Relaxed structures: Sr2MgGa3Al4

In Sr2MgGa3Al4, one Ga atom in 9 (5-fold site) was replaced by Li or Si. All runs used one cell of 30 atoms, in which the atoms and the lattice relaxed.

Sr2MgGa3Al4 (C222), relaxed in r2SCAN+D3(BJ):
{"group": "C222", "cell": {"a": 6.184, "b": 6.184, "c": 11.237}, "sites": [["Al", "2c", 0, 0.5, 0.5], ["Al", "2d", 0, 0, 0.5], ["Al", "4k", 0.25, 0.25, 0.142], ["Ga", "2b", 0, 0.5, 0], ["Ga", "4k", 0.25, 0.25, 0.3685], ["Mg", "2a", 0, 0, 0], ["Sr", "4k", 0.25, 0.25, 0.7425]]}

Sr2MgGa3Al4 (C222), relaxed in HSE12s:
{"group": "C222", "cell": {"a": 6.242, "b": 6.247, "c": 11.351}, "sites": [["Al", "2c", 0, 0.5, 0.5], ["Al", "2d", 0, 0, 0.5], ["Al", "4k", 0.25, 0.25, 0.1418], ["Ga", "2b", 0, 0.5, 0], ["Ga", "4k", 0.25, 0.25, 0.3683], ["Mg", "2a", 0, 0, 0], ["Sr", "4k", 0.25, 0.25, 0.7423]]}

Li substituting for Ga (5-fold site) in Sr2MgGa3Al4 (C222), 1 in 9, relaxed in r2SCAN:
30
Lattice="4.374 -4.3871 0 4.3627 8.7629 0 0 0 11.479" pbc="T T T"
Mg 0.004 -0.003 0.013
Ga 6.572 2.18 0.041
Mg 4.362 4.383 0.013
Ga 6.531 6.576 0.041
Al 2.195 0.015 1.639
Al 6.546 -0.022 1.639
Al 6.552 4.378 1.636
Sr 4.35 -2.208 2.95
Sr 4.39 2.201 2.95
Sr 4.365 6.571 2.938
Ga 2.191 0.011 4.215
Ga 2.175 4.369 4.215
Ga 6.552 4.378 4.196
Al 4.37 -0.004 5.735
Al 2.183 2.19 5.731
Al 6.572 2.188 5.717
Al 4.37 4.396 5.725
Al 6.531 6.567 5.717
Al 4.359 8.747 5.725
Ga 4.351 -2.213 7.247
Ga 4.39 2.206 7.247
Li 4.365 6.571 7.271
Sr 2.184 0.003 8.517
Sr 2.182 4.377 8.517
Sr 6.552 4.378 8.536
Al 4.361 -2.198 9.859
Al 4.38 2.191 9.859
Al 4.365 6.571 9.868
Mg 4.37 -0.004 11.475
Ga 2.183 2.19 11.472

Li substituting for Ga (5-fold site) in Sr2MgGa3Al4 (C222), 1 in 9, relaxed in PBEsol:
30
Lattice="4.342 -4.3518 0 4.3284 8.69 0 0 0 11.4203" pbc="T T T"
Mg 0.005 -0.006 0.01
Ga 6.521 2.16 0.035
Mg 4.328 4.348 0.01
Ga 6.482 6.521 0.035
Al 2.178 0.016 1.638
Al 2.155 4.327 1.638
Al 6.502 4.34 1.632
Sr 4.317 -2.191 2.943
Sr 4.358 2.182 2.943
Sr 4.331 6.516 2.93
Ga 2.173 0.01 4.188
Ga 2.16 4.333 4.188
Ga 6.502 4.34 4.168
Al 4.337 -0.005 5.708
Al 2.166 2.171 5.705
Al 6.533 2.17 5.695
Al 4.338 4.368 5.701
Al 6.471 6.511 5.695
Al 4.323 8.665 5.701
Ga 4.316 -2.198 7.216
Ga 4.359 2.189 7.216
Li 4.331 6.516 7.236
Sr 2.172 0.007 8.472
Sr 2.161 4.335 8.472
Sr 6.502 4.34 8.494
Al 4.327 -2.182 9.798
Al 4.348 2.173 9.798
Al 4.331 6.516 9.792
Mg 4.337 -0.005 11.417
Ga 2.166 2.171 11.41

Li substituting for Ga (5-fold site) in Sr2MgGa3Al4 (C222), 1 in 9, relaxed in r2SCAN+D3(BJ):
30
Lattice="4.339 -4.3522 0 4.3304 8.6957 0 0 0 11.4291" pbc="T T T"
Ga 6.521 2.164 0.039
Mg 4.329 4.352 0.012
Ga 6.482 6.526 0.039
Mg 4.334 8.69 0.012
Al 2.177 0.016 1.63
Al 6.495 -0.021 1.63
Al 6.501 4.345 1.629
Sr 4.316 -2.19 2.932
Sr 4.356 2.185 2.932
Sr 4.332 6.521 2.917
Ga 2.174 0.012 4.19
Ga 2.159 4.335 4.19
Ga 6.501 4.345 4.173
Al 4.336 -0.003 5.712
Al 2.167 2.173 5.707
Al 6.527 2.171 5.696
Al 4.336 4.369 5.703
Al 6.475 6.519 5.696
Al 4.328 8.674 5.703
Ga 4.316 -2.196 7.221
Ga 4.357 2.19 7.221
Li 4.332 6.521 7.246
Sr 2.167 0.002 8.487
Sr 2.166 4.344 8.487
Sr 6.501 4.345 8.504
Al 4.326 -2.181 9.817
Al 4.346 2.176 9.817
Al 4.332 6.521 9.819
Mg 4.336 -0.003 11.425
Ga 2.167 2.173 11.421

Li substituting for Ga (5-fold site) in Sr2MgGa3Al4 (C222), 1 in 9, relaxed in HSE06:
30
Lattice="4.3819 -4.3953 0 4.3693 8.7779 0 0 0 11.5191" pbc="T T T"
Ga 6.585 2.183 0.039
Mg 4.37 4.393 0.013
Ga 6.539 6.587 0.039
Mg 4.373 8.772 0.013
Al 2.199 0.016 1.645
Al 6.556 -0.024 1.645
Al 6.562 4.385 1.644
Sr 4.371 6.582 2.944
Sr 4.356 -2.213 2.961
Sr 4.399 2.205 2.961
Ga 2.194 0.011 4.225
Ga 2.179 4.376 4.225
Ga 6.562 4.385 4.209
Al 6.595 2.191 5.741
Al 4.377 4.415 5.749
Al 6.53 6.579 5.741
Al 4.366 8.75 5.749
Al 4.378 -0.004 5.755
Al 2.187 2.193 5.752
Ga 4.355 -2.221 7.277
Ga 4.401 2.213 7.277
Li 4.371 6.582 7.307
Sr 2.187 0.002 8.546
Sr 2.187 4.385 8.546
Sr 6.562 4.385 8.564
Al 4.366 -2.205 9.893
Al 4.389 2.197 9.893
Al 4.371 6.582 9.891
Mg 4.378 -0.004 11.514
Ga 2.187 2.193 11.51

Li substituting for Ga (5-fold site) in Sr2MgGa3Al4 (C222), 1 in 9, relaxed in HSE12s:
30
Lattice="4.3863 -4.398 0 4.3741 8.7838 0 0 0 11.529" pbc="T T T"
Ga 6.591 2.185 0.04
Mg 4.375 4.395 0.014
Ga 6.547 6.591 0.04
Mg 4.378 8.778 0.014
Al 2.201 0.016 1.646
Al 6.563 -0.024 1.646
Al 6.569 4.388 1.645
Sr 4.376 6.587 2.949
Sr 4.361 -2.214 2.965
Sr 4.403 2.206 2.965
Ga 2.197 0.011 4.228
Ga 2.182 4.379 4.228
Ga 6.569 4.388 4.213
Al 6.601 2.192 5.745
Al 6.537 6.584 5.745
Al 4.382 -0.004 5.76
Al 2.189 2.195 5.757
Al 4.381 4.417 5.752
Al 4.372 8.757 5.752
Ga 4.359 -2.223 7.282
Ga 4.406 2.215 7.282
Li 4.376 6.587 7.314
Sr 2.189 0.002 8.553
Sr 2.189 4.388 8.553
Sr 6.569 4.388 8.571
Al 4.371 -2.206 9.901
Al 4.393 2.198 9.901
Al 4.376 6.587 9.902
Mg 4.382 -0.004 11.524
Ga 2.189 2.195 11.52

Si substituting for Ga (5-fold site) in Sr2MgGa3Al4 (C222), 1 in 9, relaxed in r2SCAN:
30
Lattice="4.4 -4.4039 0 4.4375 8.8455 0 0 0 11.2073" pbc="T T T"
Mg 4.412 0.013 0.004
Ga 2.212 2.214 0.009
Al 2.199 -0.006 1.59
Al 2.226 4.435 1.59
Al 6.631 4.435 1.595
Sr 4.421 -2.188 2.884
Sr 4.404 2.213 2.884
Sr 4.431 6.637 2.886
Ga 2.201 -0.003 4.15
Ga 2.224 4.432 4.15
Ga 6.631 4.435 4.171
Al 2.196 -2.195 5.611
Al 0.009 -0.008 5.612
Al 4.412 0.013 5.604
Al 2.212 2.214 5.602
Al 6.629 2.22 5.611
Al 4.416 4.437 5.612
Si 4.431 6.637 7.048
Ga 4.402 -2.202 7.071
Ga 4.423 2.227 7.071
Sr 2.209 0.004 8.323
Sr 6.616 0.021 8.323
Sr 6.631 4.435 8.307
Al 4.412 -2.193 9.619
Al 4.413 2.218 9.619
Al 4.431 6.637 9.59
Ga 2.208 -2.206 11.196
Ga 6.617 2.231 11.196
Mg 4.431 4.436 11.196
Mg 8.832 4.434 11.196

Si substituting for Ga (5-fold site) in Sr2MgGa3Al4 (C222), 1 in 9, relaxed in PBEsol:
30
Lattice="4.3671 -4.3705 0 4.3918 8.7658 0 0 0 11.1713" pbc="T T T"
Mg 4.375 0.008 0.005
Ga 2.192 2.194 0.011
Al 2.18 -0.008 1.593
Al 2.204 4.395 1.593
Al 6.571 4.391 1.6
Sr 4.386 -2.173 2.884
Sr 4.365 2.19 2.884
Sr 4.388 6.576 2.884
Ga 2.184 -0.005 4.13
Ga 2.2 4.392 4.13
Ga 6.571 4.391 4.152
Al 2.177 -2.178 5.593
Al 4.375 0.008 5.586
Al 2.192 2.194 5.583
Al 6.574 2.195 5.593
Al 4.375 4.398 5.595
Al 4.401 8.755 5.595
Ga 4.369 -2.186 7.05
Ga 4.381 2.202 7.05
Si 4.388 6.576 7.03
Sr 2.187 -0.003 8.288
Sr 6.564 0.019 8.288
Sr 6.571 4.391 8.27
Al 4.378 -2.178 9.579
Al 4.372 2.195 9.579
Al 4.388 6.576 9.551
Ga 2.19 -2.19 11.161
Ga 6.561 2.206 11.161
Mg 4.39 4.395 11.161
Mg 8.752 4.388 11.161

Si substituting for Ga (5-fold site) in Sr2MgGa3Al4 (C222), 1 in 9, relaxed in r2SCAN+D3(BJ):
30
Lattice="4.3718 -4.3742 0 4.3954 8.7719 0 0 0 11.1542" pbc="T T T"
Mg 4.38 0.008 0.005
Ga 2.194 2.195 0.009
Al 2.182 -0.009 1.584
Al 2.205 4.398 1.584
Al 6.577 4.394 1.589
Sr 4.39 -2.176 2.868
Sr 4.369 2.191 2.868
Sr 4.391 6.581 2.87
Ga 2.185 -0.006 4.126
Ga 2.203 4.395 4.126
Ga 6.577 4.394 4.146
Al 2.183 -2.18 5.584
Al 0.008 -0.007 5.585
Al 4.38 0.008 5.576
Al 2.194 2.195 5.575
Al 6.576 2.196 5.584
Al 4.379 4.397 5.585
Ga 4.372 -2.189 7.041
Ga 4.387 2.204 7.041
Si 4.391 6.581 7.019
Sr 2.192 0.001 8.285
Sr 6.568 0.015 8.285
Sr 6.577 4.394 8.27
Al 4.391 6.581 9.545
Al 4.382 -2.181 9.572
Al 4.378 2.196 9.572
Ga 2.193 -2.191 11.143
Ga 6.567 2.207 11.143
Mg 4.393 4.397 11.144
Mg 8.761 4.391 11.144

Si substituting for Ga (5-fold site) in Sr2MgGa3Al4 (C222), 1 in 9, relaxed in HSE06:
30
Lattice="4.4085 -4.4124 0 4.4514 8.8678 0 0 0 11.2319" pbc="T T T"
Mg 4.423 0.014 0.005
Ga 2.219 2.221 0.011
Al 2.202 -0.007 1.593
Al 2.235 4.448 1.593
Al 6.648 4.448 1.598
Sr 4.432 -2.19 2.894
Sr 4.413 2.219 2.894
Sr 4.444 6.654 2.893
Ga 2.204 -0.006 4.155
Ga 2.233 4.447 4.155
Ga 6.648 4.448 4.178
Al 4.423 0.014 5.614
Al 2.219 2.221 5.612
Al 6.652 2.228 5.629
Al 4.428 4.456 5.629
Al 6.645 6.668 5.629
Al 4.461 8.853 5.629
Ga 4.41 -2.207 7.09
Ga 4.435 2.236 7.09
Si 4.444 6.654 7.069
Sr 2.214 0.003 8.339
Sr 6.632 0.025 8.339
Sr 6.648 4.448 8.321
Al 4.423 -2.195 9.64
Al 4.422 2.224 9.64
Al 4.444 6.654 9.603
Ga 2.212 -2.211 11.218
Ga 6.633 2.239 11.218
Mg 8.853 4.446 11.217
Mg 4.444 4.45 11.217

Si substituting for Ga (5-fold site) in Sr2MgGa3Al4 (C222), 1 in 9, relaxed in HSE12s:
30
Lattice="4.412 -4.415 0 4.452 8.8701 0 0 0 11.2439" pbc="T T T"
Mg 4.425 0.013 0.006
Ga 2.219 2.221 0.012
Al 2.203 -0.008 1.594
Al 2.235 4.45 1.594
Al 6.651 4.448 1.599
Sr 4.435 -2.192 2.899
Sr 4.415 2.219 2.899
Sr 4.445 6.656 2.896
Ga 2.205 -0.006 4.159
Ga 2.233 4.448 4.159
Ga 6.651 4.448 4.183
Al 4.425 0.013 5.62
Al 2.219 2.221 5.618
Al 6.659 2.227 5.636
Al 4.43 4.46 5.636
Al 6.644 6.669 5.636
Al 4.461 8.852 5.636
Ga 4.413 -2.209 7.097
Ga 4.438 2.236 7.097
Si 4.445 6.656 7.076
Sr 2.215 0.003 8.346
Sr 6.636 0.024 8.346
Sr 6.651 4.448 8.328
Al 4.445 6.656 9.611
Al 4.426 -2.197 9.65
Al 4.424 2.224 9.65
Ga 2.214 -2.212 11.229
Ga 6.637 2.239 11.229
Mg 8.858 4.445 11.229
Mg 4.445 4.452 11.229
